Relaxed structures: Bi4As3

In Bi4As3, one Bi atom in 16 (3-fold site) was replaced by Mg, Sb or Pb. All runs used one cell of 28 atoms, in which the atoms and the lattice relaxed.

Bi4As3 (R-3m), relaxed in r2SCAN (our DFT code):
{"group": "R-3m", "cell": {"a": 4.17, "c": 39.008}, "sites": [["As", "3a", 0, 0, 0], ["As", "6c", 0, 0, 0.4259], ["Bi", "6c", 0, 0, 0.1363], ["Bi", "6c", 0, 0, 0.2879]]}

Bi4As3 (R-3m), relaxed in PBEsol (our DFT code):
{"group": "R-3m", "cell": {"a": 4.117, "c": 38.939}, "sites": [["As", "3a", 0, 0, 0], ["As", "6c", 0, 0, 0.4259], ["Bi", "6c", 0, 0, 0.1365], ["Bi", "6c", 0, 0, 0.2879]]}

Bi4As3 (R-3m), relaxed in HSE06 (our DFT code):
{"group": "R-3m", "cell": {"a": 4.129, "c": 39.241}, "sites": [["As", "3a", 0, 0, 0], ["As", "6c", 0, 0, 0.426], ["Bi", "6c", 0, 0, 0.1358], ["Bi", "6c", 0, 0, 0.2881]]}

Bi4As3 (R-3m), relaxed in LDA (CP2K):
{"group": "R-3m", "cell": {"a": 4.119, "c": 38.313}, "sites": [["As", "3a", 0, 0, 0], ["As", "6c", 0, 0, 0.4259], ["Bi", "6c", 0, 0, 0.1368], ["Bi", "6c", 0, 0, 0.2877]]}

Mg substituting for Bi (3-fold site) in Bi4As3 (R-3m), 1 in 16, relaxed in r2SCAN (our DFT code):
{"group": "R3m", "cell": {"a": 8.329, "c": 38.547}, "sites": [["As", "3a", 0, 0, 0.4246], ["As", "3a", 0, 0, 0.5686], ["As", "3a", 0, 0, 0.9974], ["As", "9b", 0.0014, 0.5007, 0.0011], ["As", "9b", 0.0024, 0.5012, 0.5752], ["As", "9b", 0.1673, 0.3345, 0.7615], ["Bi", "3a", 0, 0, 0.2901], ["Bi", "3a", 0, 0, 0.7155], ["Bi", "3a", 0, 0, 0.8645], ["Bi", "9b", 0.0053, 0.5026, 0.7125], ["Bi", "9b", 0.0054, 0.5027, 0.1372], ["Bi", "9b", 0.0083, 0.5042, 0.2872], ["Bi", "9b", 0.0242, 0.5121, 0.8621], ["Mg", "3a", 0, 0, 0.129]]}

Mg substituting for Bi (3-fold site) in Bi4As3 (R-3m), 1 in 16, relaxed in PBEsol (our DFT code):
{"group": "R3m", "cell": {"a": 8.233, "c": 38.432}, "sites": [["As", "3a", 0, 0, 0.4239], ["As", "3a", 0, 0, 0.5681], ["As", "3a", 0, 0, 0.9966], ["As", "9b", 0.001, 0.5005, 0.0013], ["As", "9b", 0.0023, 0.5012, 0.5753], ["As", "9b", 0.1672, 0.3345, 0.7614], ["Bi", "3a", 0, 0, 0.2899], ["Bi", "3a", 0, 0, 0.7157], ["Bi", "3a", 0, 0, 0.8641], ["Bi", "9b", 0.0069, 0.5035, 0.1372], ["Bi", "9b", 0.0083, 0.5042, 0.7125], ["Bi", "9b", 0.0115, 0.5057, 0.2873], ["Bi", "9b", 0.0246, 0.5123, 0.8621], ["Mg", "3a", 0, 0, 0.1304]]}

Mg substituting for Bi (3-fold site) in Bi4As3 (R-3m), 1 in 16, relaxed in HSE06 (our DFT code):
{"group": "R3m", "cell": {"a": 8.244, "c": 38.973}, "sites": [["As", "3a", 0, 0, 0.424], ["As", "3a", 0, 0, 0.5692], ["As", "3a", 0, 0, 0.9969], ["As", "9b", 0.0007, 0.5004, 0.4282], ["As", "9b", 0.0021, 0.5011, 0.001], ["As", "9b", 0.0029, 0.5015, 0.5748], ["Bi", "3a", 0, 0, 0.2916], ["Bi", "3a", 0, 0, 0.7166], ["Bi", "3a", 0, 0, 0.8659], ["Bi", "9b", 0.0096, 0.5048, 0.7117], ["Bi", "9b", 0.01, 0.505, 0.136], ["Bi", "9b", 0.0107, 0.5053, 0.2872], ["Bi", "9b", 0.023, 0.5115, 0.8629], ["Mg", "3a", 0, 0, 0.1298]]}

Mg substituting for Bi (3-fold site) in Bi4As3 (R-3m), 1 in 16, relaxed in LDA (CP2K):
{"group": "R3m", "cell": {"a": 8.225, "c": 37.946}, "sites": [["As", "3a", 0, 0, 0.0025], ["As", "3a", 0, 0, 0.4315], ["As", "3a", 0, 0, 0.5751], ["As", "9b", 0.0011, 0.5006, 0.5723], ["As", "9b", 0.1673, 0.3346, 0.3326], ["As", "9b", 0.1677, 0.3355, 0.7584], ["Bi", "3a", 0, 0, 0.1364], ["Bi", "3a", 0, 0, 0.2846], ["Bi", "3a", 0, 0, 0.7107], ["Bi", "9b", 0.1686, 0.3372, 0.1957], ["Bi", "9b", 0.169, 0.3379, 0.6205], ["Bi", "9b", 0.1704, 0.3407, 0.0458], ["Bi", "9b", 0.1766, 0.3533, 0.4713], ["Mg", "3a", 0, 0, 0.8693]]}

Sb substituting for Bi (3-fold site) in Bi4As3 (R-3m), 1 in 16, relaxed in r2SCAN (our DFT code) (doubtful: the cells may differ in a second way, such as a distortion that only some of them made, so their differences needn't come from the stated change):
{"group": "R3m", "cell": {"a": 8.094, "c": 42.854}, "sites": [["As", "3a", 0, 0, 0.0126], ["As", "3a", 0, 0, 0.4369], ["As", "3a", 0, 0, 0.586], ["As", "9b", 0.0015, 0.5007, 0.566], ["As", "9b", 0.0064, 0.5032, 0.4213], ["As", "9b", 0.0067, 0.5034, 0.9946], ["Bi", "3a", 0, 0, 0.1476], ["Bi", "3a", 0, 0, 0.2907], ["Bi", "3a", 0, 0, 0.7161], ["Bi", "9b", 0.0012, 0.5006, 0.2903], ["Bi", "9b", 0.1704, 0.3407, 0.0463], ["Bi", "9b", 0.1719, 0.3439, 0.1963], ["Bi", "9b", 0.1776, 0.3552, 0.4657], ["Sb", "3a", 0, 0, 0.8684]]}

Sb substituting for Bi (3-fold site) in Bi4As3 (R-3m), 1 in 16, relaxed in PBEsol (our DFT code) (doubtful: it relaxed to a cell whose proportions differ from the given one's by over 8%):
{"group": "R3m", "cell": {"a": 8.22, "c": 38.85}, "sites": [["As", "3a", 0, 0, 0.425], ["As", "3a", 0, 0, 0.5716], ["As", "3a", 0, 0, 0.9985], ["As", "9b", 0.167, 0.3341, 0.9078], ["As", "9b", 0.1681, 0.3362, 0.3341], ["As", "9b", 0.1704, 0.3408, 0.7607], ["Bi", "3a", 0, 0, 0.2882], ["Bi", "3a", 0, 0, 0.7127], ["Bi", "3a", 0, 0, 0.8635], ["Bi", "9b", 0.0028, 0.5014, 0.7121], ["Bi", "9b", 0.003, 0.5015, 0.1368], ["Bi", "9b", 0.0031, 0.5015, 0.2874], ["Bi", "9b", 0.005, 0.5025, 0.8627], ["Sb", "3a", 0, 0, 0.1355]]}

Sb substituting for Bi (3-fold site) in Bi4As3 (R-3m), 1 in 16, relaxed in HSE06 (our DFT code) (doubtful: the cells may differ in a second way, such as a distortion that only some of them made, so their differences needn't come from the stated change):
{"group": "R3m", "cell": {"a": 8.007, "c": 42.989}, "sites": [["As", "3a", 0, 0, 0.414], ["As", "3a", 0, 0, 0.563], ["As", "3a", 0, 0, 0.9871], ["As", "9b", 0.167, 0.334, 0.7675], ["As", "9b", 0.1695, 0.339, 0.912], ["As", "9b", 0.1701, 0.3401, 0.3389], ["Bi", "3a", 0, 0, 0.2839], ["Bi", "3a", 0, 0, 0.7097], ["Bi", "3a", 0, 0, 0.8528], ["Bi", "9b", 0.0013, 0.5007, 0.7094], ["Bi", "9b", 0.0116, 0.5058, 0.2869], ["Bi", "9b", 0.012, 0.506, 0.1367], ["Bi", "9b", 0.0252, 0.5126, 0.8678], ["Sb", "3a", 0, 0, 0.1319]]}

Sb substituting for Bi (3-fold site) in Bi4As3 (R-3m), 1 in 16, relaxed in LDA (CP2K) (doubtful: it relaxed to a cell whose proportions differ from the given one's by over 8%):
{"group": "R3m", "cell": {"a": 8.232, "c": 38.167}, "sites": [["As", "3a", 0, 0, 0.001], ["As", "3a", 0, 0, 0.4278], ["As", "3a", 0, 0, 0.5746], ["As", "9b", 0.0011, 0.5005, 0.4257], ["As", "9b", 0.0031, 0.5016, 0.9994], ["As", "9b", 0.008, 0.504, 0.5728], ["Bi", "3a", 0, 0, 0.1369], ["Bi", "3a", 0, 0, 0.2874], ["Bi", "3a", 0, 0, 0.7122], ["Bi", "9b", 0.1675, 0.335, 0.1962], ["Bi", "9b", 0.1675, 0.335, 0.621], ["Bi", "9b", 0.1676, 0.3352, 0.046], ["Bi", "9b", 0.1683, 0.3366, 0.471], ["Sb", "3a", 0, 0, 0.864]]}

Pb substituting for Bi (3-fold site) in Bi4As3 (R-3m), 1 in 16, relaxed in r2SCAN (our DFT code):
{"group": "R3m", "cell": {"a": 8.334, "c": 39.223}, "sites": [["As", "3a", 0, 0, 0.424], ["As", "3a", 0, 0, 0.5701], ["As", "3a", 0, 0, 0.9984], ["As", "9b", 0.0014, 0.5007, 0.5748], ["As", "9b", 0.0028, 0.5014, 0], ["As", "9b", 0.0061, 0.503, 0.4256], ["Bi", "3a", 0, 0, 0.2866], ["Bi", "3a", 0, 0, 0.7109], ["Bi", "3a", 0, 0, 0.8612], ["Bi", "9b", 0.0017, 0.5008, 0.865], ["Bi", "9b", 0.1672, 0.3344, 0.4706], ["Bi", "9b", 0.1695, 0.3389, 0.623], ["Bi", "9b", 0.1695, 0.339, 0.0467], ["Pb", "3a", 0, 0, 0.1319]]}

Pb substituting for Bi (3-fold site) in Bi4As3 (R-3m), 1 in 16, relaxed in PBEsol (our DFT code):
{"group": "R3m", "cell": {"a": 8.228, "c": 38.997}, "sites": [["As", "3a", 0, 0, 0.4257], ["As", "3a", 0, 0, 0.5722], ["As", "3a", 0, 0, 0.9995], ["As", "9b", 0.002, 0.501, 0.5744], ["As", "9b", 0.0028, 0.5014, 0.9998], ["As", "9b", 0.005, 0.5025, 0.4254], ["Bi", "3a", 0, 0, 0.2881], ["Bi", "3a", 0, 0, 0.7122], ["Bi", "3a", 0, 0, 0.8636], ["Bi", "9b", 0.0006, 0.5003, 0.1368], ["Bi", "9b", 0.0023, 0.5012, 0.864], ["Bi", "9b", 0.167, 0.3341, 0.0459], ["Bi", "9b", 0.1672, 0.3344, 0.6219], ["Pb", "3a", 0, 0, 0.1341]]}

Pb substituting for Bi (3-fold site) in Bi4As3 (R-3m), 1 in 16, relaxed in HSE06 (our DFT code):
{"group": "R3m", "cell": {"a": 8.252, "c": 39.418}, "sites": [["As", "3a", 0, 0, 0.0015], ["As", "3a", 0, 0, 0.4294], ["As", "3a", 0, 0, 0.5752], ["As", "9b", 0.1678, 0.3357, 0.759], ["As", "9b", 0.1685, 0.3371, 0.3336], ["As", "9b", 0.17, 0.34, 0.908], ["Bi", "3a", 0, 0, 0.1364], ["Bi", "3a", 0, 0, 0.2882], ["Bi", "3a", 0, 0, 0.7119], ["Bi", "9b", 0.0001, 0.5001, 0.8636], ["Bi", "9b", 0.0034, 0.5017, 0.2871], ["Bi", "9b", 0.0034, 0.5017, 0.7104], ["Bi", "9b", 0.1678, 0.3357, 0.4682], ["Pb", "3a", 0, 0, 0.8674]]}

Pb substituting for Bi (3-fold site) in Bi4As3 (R-3m), 1 in 16, relaxed in LDA (CP2K):
{"group": "R3m", "cell": {"a": 8.218, "c": 38.45}, "sites": [["As", "3a", 0, 0, 0.4257], ["As", "3a", 0, 0, 0.5714], ["As", "3a", 0, 0, 0.9993], ["As", "9b", 0.0015, 0.5007, 0.5743], ["As", "9b", 0.0021, 0.501, 0], ["As", "9b", 0.0028, 0.5014, 0.426], ["Bi", "3a", 0, 0, 0.2877], ["Bi", "3a", 0, 0, 0.7122], ["Bi", "3a", 0, 0, 0.863], ["Bi", "9b", 0.0005, 0.5003, 0.1372], ["Bi", "9b", 0.0035, 0.5018, 0.8636], ["Bi", "9b", 0.1671, 0.3341, 0.6217], ["Bi", "9b", 0.1671, 0.3342, 0.0462], ["Pb", "3a", 0, 0, 0.1337]]}
